Crystal record: Ta4MnRu (Pmmn)

This crystal was built from Ti4MnRu (Pmmn) by replacing Ti by Ta.

The geometry is from r2SCAN (VASP, 500 eV cutoff) under symmetry constraints. Single-point runs followed with OFR2 (VASP). Values from PBEsol (VASP) and the machine-learned potential PET-OMat-S follow a separate relaxation.

Computing times, on virtual CPUs of a shared Intel Xeon server
Method | k-points | One run
r2SCAN (VASP) | 11×7×3 | not given
r2SCAN (GPAW) | 11×7×3 | 6.8 min on 8 CPUs
PBEsol (VASP) | 11×7×3 | not given
OFR2 (VASP) | 11×7×3 | not given
PET-OMat-S | n/a | under 1 s on 1 CPU
One run is the wall time to compute the 12-atom cell from scratch, at fixed geometry with those k-points, plus any analysis of its bands, orbitals and charges, which differs between methods.

The properties listed below are for a state with no moment on Mn. The formation energy's elemental references include antiferromagnetic fcc Mn. OFR2 is an orbital-free form of r2SCAN, made for metals, which takes the density's Laplacian in place of the kinetic energy density. The density of states is a broadened average over interpolated bands, and can be 20% or more from the value at the Fermi level itself.

The crystal is orthorhombic (Pmmn). Its primitive cell in extended XYZ format, in Å:
12
Lattice="0 3.1508 0 0 0 4.5042 13.5428 0 0" pbc="T T T"
Ta 0.042 0 0
Ta 13.501 1.575 2.252
Ta 4.514 0 0
Ta 9.029 1.575 2.252
Ta 2.385 0 2.252
Ta 11.158 1.575 0
Ta 6.656 0 2.252
Ta 6.887 1.575 0
Mn 9.053 0 0
Mn 4.49 1.575 2.252
Ru 11.245 0 2.252
Ru 2.298 1.575 0

Formation energy (eV/atom): r2SCAN gives −0.182, PBEsol gives −0.206, PET-OMat-S gives −0.221
Volume per atom (Å³): r2SCAN gives 16.02, PBEsol gives 15.69, PET-OMat-S gives 16.19
Bulk modulus (GPa): PET-OMat-S gives 226
Density of states within 0.4 eV of E_F (states/eV per atom): r2SCAN gives 0.51, PBEsol gives 0.63, OFR2 gives 0.58

It has no band gap in r2SCAN.

At 0 K, PET-OMat-S finds no imaginary vibration in a supercell of 48 atoms.